Computed properties of PtNi2Zn (I-4m2)

This crystal was derived from PtNi2Ga (I-4m2) by replacing Ga by Zn.

Our DFT code relaxed the cell in r2SCAN, with our DFT code's soft PAW datasets, plane waves to 500 eV, Gaussian smearing of 0.1 eV. That geometry also served for PBEsol+SOC (VASP). A copy was also relaxed with the hybrid HSE06 (our DFT code) and PBEsol (our DFT code).

Computing times, on virtual CPUs of a shared AMD EPYC server
Method | k-points | One run
r2SCAN (our DFT code) | 13×13×13 | 2.1 min on 1 CPU
PBEsol (our DFT code) | 13×13×13 | 79 s on 1 CPU
PBEsol+SOC (VASP) | 13×13×13 | not given
r2SCAN+rVV10 (VASP) | 13×13×13 | not given
rMS-RPBEl (VASP) | 13×13×13 | not given
HSE06 (our DFT code) | 11×11×11 | 58 s on 12 CPUs
PBEsol+DMFT (w2dynamics) | 16×16×16 | not given
One run is the wall time to compute the 4-atom cell from scratch, at fixed geometry with those k-points, plus any analysis of its bands, orbitals and charges, which differs between methods. DMFT's k-points and times are for primitive cells, which can have fewer atoms, and one run covers its bands and all the iterations of its loop.

r2SCAN tends to overstate a metal's moments. The Fermi velocity is from interpolated bands, which at times puts it 10 to 20% too low. HSE06 tends to make a metal's bands too wide and its moments too large, so a GGA is often nearer to measurement. The density of states is a broadened average over interpolated bands, and can be 20% or more from the value at the Fermi level itself. The spins were started parallel, and another order may lie lower.

The crystal is tetragonal, I-4m2 (No. 119), with a = 3.731 Å, c = 7.146 Å. Its sites are Ni 2a (0, 0, 0), 2d (1/2, 0, 1/4); Zn 2c (0, 1/2, 1/4); Pt 2b (0, 0, 1/2).

Property | r2SCAN | HSE06 | PBEsol | PBEsol+SOC
Formation energy (eV/atom) | −0.259 | −0.383 | −0.229 | n/a
Spin moment per atom (μB) | 0.38 | 0.43 | 0.26 | 0.24
Volume per atom (Å³) | 12.44 | 12.84 | 12.22 | n/a
Bulk modulus (GPa) | n/a | n/a | 211 | n/a
Density of states at E_F (states/eV per atom) | 0.73 | 0.27 | 1.15 | 1.16
Shear modulus (GPa) | n/a | n/a | 70 | n/a
Debye temperature from elasticity (K) | n/a | n/a | 340 | n/a
Highest phonon at Γ (cm⁻¹) | 245 | 241 | 250 | n/a
Mean Fermi velocity (10⁵ m/s) | 3.1 | n/a | 2.2 | n/a

It has no band gap in r2SCAN, and the states at the Fermi level are mainly Ni d. It has none in HSE06 either. Dynamical mean-field theory (PBEsol+DMFT in w2dynamics; U = 8.5 eV and J = 0.93 eV on Ni d) describes the paramagnet at 600 K. Such results depend on U and J. The paramagnet is a Fermi liquid. It has a mass enhancement of 2.1 and no large unscreened d moment.

At 0 K, r2SCAN finds no imaginary vibration at the zone centre, though HSE06 finds it unstable, with imaginary vibration at the zone centre (down to 234i cm⁻¹).